Trigonal Ag4CoIr3Te8 from first principles

Ag4CoIr3Te8 was derived from AgIrTe2 (R-3m) by replacing 25% of the Ir by Co in an ordered pattern.

We optimised the atoms and lattice with plane-wave r2SCAN in our DFT code, keeping the symmetry. We then ran G0W0@HSE06 (VASP) on the result. For comparison we relaxed it with PBEsol (our DFT code) and the machine-learned potential MACE-MPA-0.

Computing times, on virtual CPUs of a shared AMD EPYC server
Method | k-points | One run
r2SCAN (our DFT code) | 5×5×5 | 95 s on 2 CPUs
r2SCAN (VASP) | 5×5×5 | not given
PBEsol (our DFT code) | 5×5×5 | 2 min on 1 CPU
r2SCAN (our DFT code, second run) | 5×5×5 | 73 s on 2 CPUs
HSE06 (our DFT code) | 5×5×5 | 59 s on 16 CPUs
G0W0@HSE06 (VASP) | 2×2×2 | not given
evGW0@r2SCAN (VASP) | 2×2×2 | not given
MACE-MPA-0 | n/a | under 1 s on 1 CPU
PBEsol+DMFT (w2dynamics) | 6×6×6 | not given
One run is the wall time to compute the 16-atom cell from scratch, at fixed geometry with those k-points, plus any analysis of its bands, orbitals and charges, which differs between methods. DMFT's k-points and times are for primitive cells, which can have fewer atoms, and one run covers its bands and all the iterations of its loop.

A machine-learned potential finds that this structure, once disturbed, distorts and gains at least 11 meV per atom. The G0W0@HSE06 k-mesh misses a band edge, which was reached by a step of 0.14 eV along the r2SCAN bands. The properties listed below are for a state with no moment on Co. Spin-orbit coupling is left out of the properties listed below, though the crystal holds Ir and Te. A review of the runs doubts the band gap from G0W0@HSE06 (VASP) and evGW0@r2SCAN (VASP), as the step to a band edge, which was taken from another method's bands, may not hold here.

The crystal is trigonal, R-3m (No. 166, hexagonal axes), with a = 7.929 Å, c = 23.872 Å. Its sites are Ag 9d (0, 1/2, 1/2), 3b (0, 0, 1/2); Te 18h (0.3257, 0.1628, 0.0549), 6c (0, 0, 0.3889); Co 3a (0, 0, 0); Ir 9e (0, 1/2, 0). Co has 6 Te at 2.59 Å.

Band gap (eV): r2SCAN gives 0.13, G0W0@HSE06 gives 1.08, PBEsol gives 0.00
Formation energy (eV/atom): r2SCAN gives −0.117, PBEsol gives −0.027, MACE-MPA-0 gives −0.112
Volume per atom (Å³): r2SCAN gives 27.08, PBEsol gives 26.35, MACE-MPA-0 gives 27.18
Bulk modulus (GPa): PBEsol gives 73, MACE-MPA-0 gives 69
Shear modulus (GPa): PBEsol gives 17, MACE-MPA-0 gives 21

The self-consistent evGW0@r2SCAN in the program VASP gives a band gap of 1.02 eV. Dynamical mean-field theory (PBEsol+DMFT in w2dynamics; U = 7.3 eV and J = 0.88 eV on Co d; a static U of 2 eV on Te p) describes the paramagnet at 600 K. Such results depend on U and J, and some true Mott insulators stay metals. The paramagnet is a semimetal, or has a gap too narrow to survive at this temperature. It has no large unscreened d moment.

At 0 K, PBEsol finds it unstable, with imaginary vibration at the zone centre (down to 43i cm⁻¹).